Relaxed structures: InNbF5

In InNbF5, every F atom was replaced by H, Cl or Br. Each began in the structure of InNbF5, and the atoms and the lattice relaxed within its symmetry.

InNbF5 (Imma), relaxed in r2SCAN (VASP):
{"group": "Imma", "cell": {"a": 7.967, "b": 8.066, "c": 8.005}, "sites": [["F", "4e", 0, 0.25, 0.2038], ["F", "8g", 0.25, 0.0082, 0.25], ["F", "8i", 0.1944, 0.25, 0.4885], ["In", "4e", 0, 0.25, 0.7434], ["Nb", "4c", 0.25, 0.25, 0.25]]}

InNbBr5 (Imma), unstable to distortion according to a learned potential, relaxed in r2SCAN (VASP):
{"group": "Imma", "cell": {"a": 8.922, "b": 9.993, "c": 12.139}, "sites": [["Br", "4e", 0, 0.25, 0.9327], ["Br", "8f", 0.2082, 0, 0.5], ["Br", "8h", 0, 0.0652, 0.1983], ["In", "4e", 0, 0.25, 0.4348], ["Nb", "4a", 0, 0, 0]]}
